Relaxed structures: Y2ScInN4

Biaxial strain was applied to Y2ScInN4 in the (001) plane. Positive strain is tensile. The atoms and the rest of the lattice relaxed, so that the only stress is the imposed one.

Y2ScInN4 (I-4m2), +1.5% biaxial strain in the (001) plane, relaxed in PBE:
{"group": "I-4m2", "cell": {"a": 4.865, "c": 9.366}, "sites": [["In", "2a", 0, 0, 0], ["N", "4e", 0, 0, 0.2504], ["N", "4f", 0, 0.5, 0.5101], ["Sc", "2d", 0, 0.5, 0.75], ["Y", "2b", 0, 0, 0.5], ["Y", "2c", 0, 0.5, 0.25]]}

Y2ScInN4 (I-4m2), +3% biaxial strain in the (001) plane, relaxed in PBE:
{"group": "I-4m2", "cell": {"a": 4.936, "c": 9.273}, "sites": [["In", "2a", 0, 0, 0], ["N", "4e", 0, 0, 0.2493], ["N", "4f", 0, 0.5, 0.51], ["Sc", "2d", 0, 0.5, 0.75], ["Y", "2b", 0, 0, 0.5], ["Y", "2c", 0, 0.5, 0.25]]}

Y2ScInN4 (I-4m2), +4.5% biaxial strain in the (001) plane, relaxed in PBE:
{"group": "I-4m2", "cell": {"a": 5.008, "c": 9.189}, "sites": [["In", "2a", 0, 0, 0], ["N", "4e", 0, 0, 0.2484], ["N", "4f", 0, 0.5, 0.51], ["Sc", "2d", 0, 0.5, 0.75], ["Y", "2b", 0, 0, 0.5], ["Y", "2c", 0, 0.5, 0.25]]}

Y2ScInN4 (I-4m2), +4.5% biaxial strain in the (001) plane, other dimensions held, relaxed in PBE:
{"group": "I-4m2", "cell": {"a": 5.008, "c": 9.465}, "sites": [["In", "2a", 0, 0, 0], ["N", "4e", 0, 0, 0.2502], ["N", "4f", 0, 0.5, 0.5102], ["Sc", "2d", 0, 0.5, 0.75], ["Y", "2b", 0, 0, 0.5], ["Y", "2c", 0, 0.5, 0.25]]}
